Fe7Pt8Mn (Cmmm)

Fe7Pt8Mn was built from Fe7Pt8Ni (Cmmm; itself made from FePt by substitution) by replacing Ni by Mn.

We optimised the atoms and lattice with plane-wave PBEsol in VASP, keeping the symmetry. For comparison we relaxed it with the machine-learned potential SevenNet-0.

Computing times, on virtual CPUs of a shared server
Method | k-points | One run
PBEsol (VASP) | 3×3×11 | 3.5 min on 8 CPUs
SevenNet-0 | n/a | under 1 s on 1 CPU
One run is the wall time to compute the 16-atom cell from scratch, at fixed geometry with those k-points, plus any analysis of its bands, orbitals and charges, which differs between methods.

The density of states is a broadened average over interpolated bands, and can be 20% or more from the value at the Fermi level itself. The formation energy's elemental references include antiferromagnetic fcc Mn. Bulk Fe7Pt8Mn was computed with parallel spins. At its relaxed geometry under PBEsol, the lower of two antiparallel starts ends within 15 meV per magnetic atom, so the true order is left open.

{"space_group": "Cmmm (No. 65)", "abc_angstrom": [10.802, 14.834, 2.692], "angles": [90, 90, 90], "sites": [["Fe", "4i", 0, 0.2518, 0], ["Fe", "4e", 0.25, 0.25, 0], ["Fe", "4g", 0.2436, 0, 0], ["Fe", "2a", 0, 0, 0], ["Mn", "2b", 0, 0.5, 0], ["Pt", "8q", 0.1242, 0.1263, 0.5], ["Pt", "8q", 0.3735, 0.1247, 0.5]]}

At 0 K, SevenNet-0 finds it unstable, with imaginary vibration at the zone centre (down to 43i cm⁻¹).

Formation energy (eV/atom): PBEsol gives −0.205, SevenNet-0 gives −0.182
Spin moment per atom (μB): PBEsol gives 1.63
Volume per atom (Å³): PBEsol gives 13.48, SevenNet-0 gives 14.03
Bulk modulus (GPa): SevenNet-0 gives 156
Density of states within 0.4 eV of E_F (states/eV per atom): PBEsol gives 0.82

It has no band gap in PBEsol, and the states at the Fermi level are mainly Fe d and Pt d.